Relaxed structures: Ga2SeS

One point defect at a time was put into a sheet of Ga2SeS: S vacancy; S-on-Se antisite. The perfect cell has 32 atoms. Its lattice was held, and the atoms relaxed.

A neutral S vacancy in a sheet of Ga2SeS, 32-atom cell, relaxed in PBE (GPAW):
31
Lattice="6.4451 -7.4627 0 6.4451 7.4627 0 0 0 17.9014" pbc="T T F"
Se 5.335 1.866 6.315
Se 5.319 -5.597 6.526
Se 5.335 -1.89 6.532
Se 5.335 5.621 6.532
S 8.56 -3.747 6.695
S 2.115 0.016 6.695
S 8.531 -0.004 6.697
S 8.531 3.735 6.697
Ga 4.287 0.061 7.644
Ga 4.287 3.67 7.644
Ga 7.421 1.866 7.722
Ga 7.488 -5.597 7.76
Ga 4.207 -3.743 7.753
Ga 7.512 -1.882 7.758
Ga 10.652 0.011 7.753
Ga 7.512 5.614 7.758
Ga 7.476 -5.597 10.236
Ga 4.197 -3.758 10.23
Ga 7.484 -1.895 10.23
Ga 10.642 0.027 10.23
Ga 4.444 0.129 10.155
Ga 6.973 1.866 10.194
Ga 4.444 3.603 10.155
Ga 7.484 5.627 10.23
S 5.316 -1.855 11.221
S 5.316 5.586 11.221
S 5.324 -5.597 11.283
Se 8.687 -3.766 11.404
Se 2.242 0.034 11.404
Se 8.402 0.081 11.386
Se 8.402 3.65 11.386

A neutral S-on-Se antisite in a sheet of Ga2SeS, 32-atom cell, relaxed in PBE (GPAW):
32
Lattice="6.4451 -7.4627 0 6.4451 7.4627 0 0 0 17.9014" pbc="T T F"
Se 5.317 -5.598 6.496
Se 5.318 -1.869 6.5
Se 5.318 1.869 6.5
Se 5.317 5.598 6.496
S 2.097 0 6.65
S 8.542 -3.728 6.68
S 8.538 0 6.687
S 8.542 3.728 6.68
Ga 7.49 -5.603 7.718
Ga 4.229 -3.735 7.727
Ga 7.482 -1.867 7.738
Ga 4.219 0 7.712
Ga 10.673 0 7.726
Ga 7.482 1.867 7.738
Ga 4.229 3.735 7.727
Ga 7.49 5.603 7.718
Ga 7.473 -5.628 10.195
Ga 4.272 -3.741 10.205
Ga 7.436 -1.869 10.216
Ga 4.226 0 10.189
Ga 10.714 0 10.203
Ga 7.436 1.869 10.216
Ga 4.272 3.741 10.205
Ga 7.473 5.628 10.195
S 5.343 -5.608 11.254
S 5.295 -1.856 11.255
S 2.097 0 11.266
S 5.295 1.856 11.255
S 5.343 5.608 11.254
Se 8.54 -3.748 11.428
Se 8.54 0 11.433
Se 8.54 3.748 11.428
